Relaxed structures: Hf2Ni9Sn

One point defect at a time was put into Hf2Ni9Sn: Sn vacancy; Ni-on-Sn antisite; Hf vacancy. The perfect cell has 48 atoms. Its lattice was held, and the atoms relaxed.

Hf2Ni9Sn (P4/mmm), relaxed in PBEsol:
{"group": "P4/mmm", "cell": {"a": 3.681, "c": 11.011}, "sites": [["Hf", "2g", 0, 0, 0.3332], ["Ni", "1c", 0.5, 0.5, 0], ["Ni", "2e", 0, 0.5, 0.5], ["Ni", "2h", 0.5, 0.5, 0.3325], ["Ni", "4i", 0, 0.5, 0.1674], ["Sn", "1a", 0, 0, 0]]}

A neutral Sn vacancy in Hf2Ni9Sn (P4/mmm), 48-atom cell, relaxed in PBEsol:
{"group": "I4/mmm", "cell": {"a": 7.362, "c": 22.022}, "sites": [["Hf", "4e", 0, 0, 0.1661], ["Hf", "4e", 0, 0, 0.3334], ["Hf", "8g", 0, 0.5, 0.1635], ["Ni", "8h", 0.2429, 0.2429, 0], ["Ni", "16m", 0.2499, 0.2499, 0.1658], ["Ni", "16n", 0, 0.2412, 0.0806], ["Ni", "16n", 0, 0.2488, 0.4173], ["Ni", "16n", 0, 0.2522, 0.25], ["Sn", "2b", 0, 0, 0.5], ["Sn", "4c", 0, 0.5, 0]]}

A neutral Sn vacancy in Hf2Ni9Sn (P4/mmm), 48-atom cell, relaxed in r2SCAN:
{"group": "I4/mmm", "cell": {"a": 7.39, "c": 22.089}, "sites": [["Hf", "4e", 0, 0, 0.1661], ["Hf", "4e", 0, 0, 0.3334], ["Hf", "8g", 0, 0.5, 0.1634], ["Ni", "8h", 0.2431, 0.2431, 0], ["Ni", "16m", 0.2499, 0.2499, 0.1656], ["Ni", "16n", 0, 0.241, 0.0803], ["Ni", "16n", 0, 0.2488, 0.4175], ["Ni", "16n", 0, 0.2524, 0.25], ["Sn", "2b", 0, 0, 0.5], ["Sn", "4c", 0, 0.5, 0]]}

A neutral Ni-on-Sn antisite in Hf2Ni9Sn (P4/mmm), 48-atom cell, spin-polarized, relaxed in PBEsol:
{"group": "I4/mmm", "cell": {"a": 7.362, "c": 22.022}, "sites": [["Hf", "4e", 0, 0, 0.1661], ["Hf", "4e", 0, 0, 0.3339], ["Hf", "8g", 0, 0.5, 0.1647], ["Ni", "2a", 0, 0, 0], ["Ni", "8h", 0.2422, 0.2422, 0], ["Ni", "16m", 0.2498, 0.2498, 0.1657], ["Ni", "16n", 0, 0.2424, 0.0813], ["Ni", "16n", 0, 0.2501, 0.4172], ["Ni", "16n", 0, 0.2508, 0.2501], ["Sn", "2b", 0, 0, 0.5], ["Sn", "4c", 0, 0.5, 0]]}

A neutral Ni-on-Sn antisite in Hf2Ni9Sn (P4/mmm), 48-atom cell, spin-polarized, relaxed in r2SCAN (doubtful):
{"group": "I4/mmm", "cell": {"a": 7.39, "c": 22.089}, "sites": [["Hf", "4e", 0, 0, 0.166], ["Hf", "4e", 0, 0, 0.3338], ["Hf", "8g", 0, 0.5, 0.1647], ["Ni", "2a", 0, 0, 0], ["Ni", "8h", 0.2428, 0.2428, 0], ["Ni", "16m", 0.2498, 0.2498, 0.1656], ["Ni", "16n", 0, 0.2426, 0.0811], ["Ni", "16n", 0, 0.25, 0.4173], ["Ni", "16n", 0, 0.251, 0.2501], ["Sn", "2b", 0, 0, 0.5], ["Sn", "4c", 0, 0.5, 0]]}

A neutral Hf vacancy in Hf2Ni9Sn (P4/mmm), 48-atom cell, relaxed in PBEsol:
{"group": "I4mm", "cell": {"a": 7.362, "c": 22.022}, "sites": [["Hf", "2a", 0, 0, 0.3338], ["Hf", "2a", 0, 0, 0.6663], ["Hf", "2a", 0, 0, 0.8341], ["Hf", "4b", 0, 0.5, 0.1665], ["Hf", "4b", 0, 0.5, 0.3301], ["Ni", "8c", 0.2428, 0.2428, 0.166], ["Ni", "8c", 0.2494, 0.2494, 0.0002], ["Ni", "8c", 0.2497, 0.2497, 0.3336], ["Ni", "8d", 0, 0.2415, 0.0865], ["Ni", "8d", 0, 0.2421, 0.2472], ["Ni", "8d", 0, 0.2487, 0.7494], ["Ni", "8d", 0, 0.2492, 0.584], ["Ni", "8d", 0, 0.2529, 0.4166], ["Ni", "8d", 0, 0.2531, 0.9164], ["Sn", "2a", 0, 0, 0.4997], ["Sn", "2a", 0, 0, 0.9999], ["Sn", "4b", 0, 0.5, 0.0034]]}

A neutral Hf vacancy in Hf2Ni9Sn (P4/mmm), 48-atom cell, relaxed in r2SCAN:
{"group": "I4mm", "cell": {"a": 7.39, "c": 22.089}, "sites": [["Hf", "2a", 0, 0, 0.3341], ["Hf", "2a", 0, 0, 0.6663], ["Hf", "2a", 0, 0, 0.8341], ["Hf", "4b", 0, 0.5, 0.1664], ["Hf", "4b", 0, 0.5, 0.33], ["Ni", "8c", 0.2427, 0.2427, 0.1659], ["Ni", "8c", 0.2494, 0.2494, 0.0003], ["Ni", "8c", 0.2497, 0.2497, 0.3337], ["Ni", "8d", 0, 0.2413, 0.0864], ["Ni", "8d", 0, 0.2418, 0.2471], ["Ni", "8d", 0, 0.2487, 0.7493], ["Ni", "8d", 0, 0.2491, 0.5838], ["Ni", "8d", 0, 0.2532, 0.4167], ["Ni", "8d", 0, 0.2533, 0.9166], ["Sn", "2a", 0, 0, 0.4996], ["Sn", "2a", 0, 0, 0.9998], ["Sn", "4b", 0, 0.5, 0.0036]]}
